Computed properties of Ba2HfZrSn4O14 (C2)

Ba2HfZrSn4O14 was modelled from CaZrTi2O7 (C2) by replacing Ca by Ba, then replacing Ti by Sn, then replacing 50% of the Zr by Hf in an ordered pattern.

We optimised the atoms and lattice with plane-wave HSE06 in VASP, keeping the symmetry. For comparison we relaxed it with r2SCAN (VASP) and the machine-learned potential MACE-MPA-0.

Computing times, on virtual CPUs of a shared Intel Xeon server
Method | k-points | One run
HSE06 (VASP) | 2×2×2 | 13 min on 16 CPUs
r2SCAN (VASP) | 3×3×3 | 6.1 min on 4 CPUs
mBJ (VASP) | 3×3×3 | 15 min on 1 CPU
DD-RSH-CAM (VASP) | 2×2×2 | 11 min on 16 CPUs
MACE-MPA-0 | n/a | under 1 s on 1 CPU
One run is the wall time to compute the 22-atom cell from scratch, at fixed geometry with those k-points, plus any analysis of its bands, orbitals and charges, which differs between methods. One run of DD-RSH-CAM (VASP) leaves out the run for its permittivity. Semilocal runs correct the energies, forces and stresses of HSE06 (VASP) for a coarse k-mesh, and a single run's time leaves them out.

The HSE06 k-mesh is coarse, which can put its gap about 0.05 eV off.

Monoclinic, C2 (No. 5), with a = 11.914 Å, b = 9.139 Å, c = 7.599 Å, β = 120.2°
O 4c (0.2491, 0.206, 0.249), 4c (0.1241, 0.290, 0.519), 4c (0.1254, 0.792, 0.022), 4c (0.3886, 0.466, 0.555), 4c (0.3888, 0.965, 0.059), 4c (0.1046, 0.638, 0.311), 4c (0.1042, 0.136, 0.809)
Ba 2a (0, 0.026, 0), 2b (0, 0.525, 1/2)
Sn 4c (0.2832, 0.292, 0.511), 4c (0.2841, 0.790, 0.014)
Hf 2b (0, 0.111, 1/2)
Zr 2a (0, 0.610, 0)

At 0 K, MACE-MPA-0 finds no imaginary vibration at the zone centre.

Property | HSE06 | r2SCAN | MACE-MPA-0
Band gap (eV) | 4.07 | 2.83 | n/a
Formation energy (eV/atom) | −2.368 | −2.506 | −2.398
Volume per atom (Å³) | 16.25 | 15.93 | 16.75
Bulk modulus (GPa) | n/a | n/a | 68
Harmonic-mean electron mass (m_e) | 0.437 | 0.429 | n/a

In HSE06 the gap is direct in this ordered cell; the valence edge is mainly O p; the conduction edge is mainly Sn s, O p and O s. The hybrid DD-RSH-CAM in the program VASP disagrees on the band gap, giving 5.49 eV. mBJ in the program VASP disagrees on the harmonic-mean electron mass, giving 0.576 m_e.